Relaxed structures: Ti6Co5Ir

In Ti6Co5Ir, a fraction x of the Ti atoms was replaced by V. Every composition used one cell of 12 atoms with 6 of these sites, and the atoms and the lattice relaxed.

Ti4V2Co5Ir (Cm), spin-polarized, relaxed in r2SCAN:
{"group": "Cm", "cell": {"a": 13.976, "b": 4.21, "c": 5.973, "beta": 115.24}, "sites": [["Co", "2a", 0.0012, 0.5, 0.0031], ["Co", "2a", 0.1643, 0, 0.6656], ["Co", "2a", 0.1654, 0, 0.1635], ["Co", "2a", 0.3343, 0.5, 0.8391], ["Co", "2a", 0.3347, 0.5, 0.3306], ["Ir", "2a", 0.4995, 0, 0.4968], ["Ti", "2a", 0.1684, 0.5, 0.9205], ["Ti", "2a", 0.1722, 0.5, 0.4189], ["Ti", "2a", 0.3328, 0, 0.0777], ["Ti", "2a", 0.4954, 0.5, 0.7551], ["V", "2a", 0.0016, 0, 0.2449], ["V", "2a", 0.3301, 0, 0.5843]]}

Ti2V4Co5Ir (Imm2), spin-polarized, relaxed in r2SCAN:
{"group": "Imm2", "cell": {"a": 4.169, "b": 12.537, "c": 5.88}, "sites": [["Co", "2b", 0, 0.5, 0.5022], ["Co", "4d", 0, 0.1624, 0.4982], ["Co", "4d", 0, 0.1644, 0.0025], ["Ir", "2b", 0, 0.5, 0.9982], ["Ti", "4d", 0, 0.3272, 0.7463], ["V", "2a", 0, 0, 0.2366], ["V", "2a", 0, 0, 0.761], ["V", "4d", 0, 0.3329, 0.2541]]}

TiV5Co5Ir (Cm), spin-polarized, relaxed in r2SCAN:
{"group": "Cm", "cell": {"a": 13.751, "b": 4.145, "c": 5.852, "beta": 115.07}, "sites": [["Co", "2a", 0.0004, 0.5, 0.9986], ["Co", "2a", 0.1627, 0, 0.6631], ["Co", "2a", 0.1657, 0, 0.1645], ["Co", "2a", 0.3346, 0.5, 0.8327], ["Co", "2a", 0.3369, 0.5, 0.3392], ["Ir", "2a", 0.4992, 0, 0.5006], ["Ti", "2a", 0.1717, 0.5, 0.9256], ["V", "2a", 0.0001, 0, 0.2386], ["V", "2a", 0.1713, 0.5, 0.4171], ["V", "2a", 0.3269, 0, 0.5831], ["V", "2a", 0.3333, 0, 0.0767], ["V", "2a", 0.4973, 0.5, 0.7603]]}

V6Co5Ir (Immm), spin-polarized, relaxed in r2SCAN:
{"group": "Immm", "cell": {"a": 4.125, "b": 5.816, "c": 12.383}, "sites": [["Co", "2b", 0, 0.5, 0.5], ["Co", "4i", 0, 0, 0.1662], ["Co", "4j", 0, 0.5, 0.1629], ["Ir", "2c", 0, 0, 0.5], ["V", "4g", 0, 0.2375, 0], ["V", "8l", 0, 0.2564, 0.3283]]}
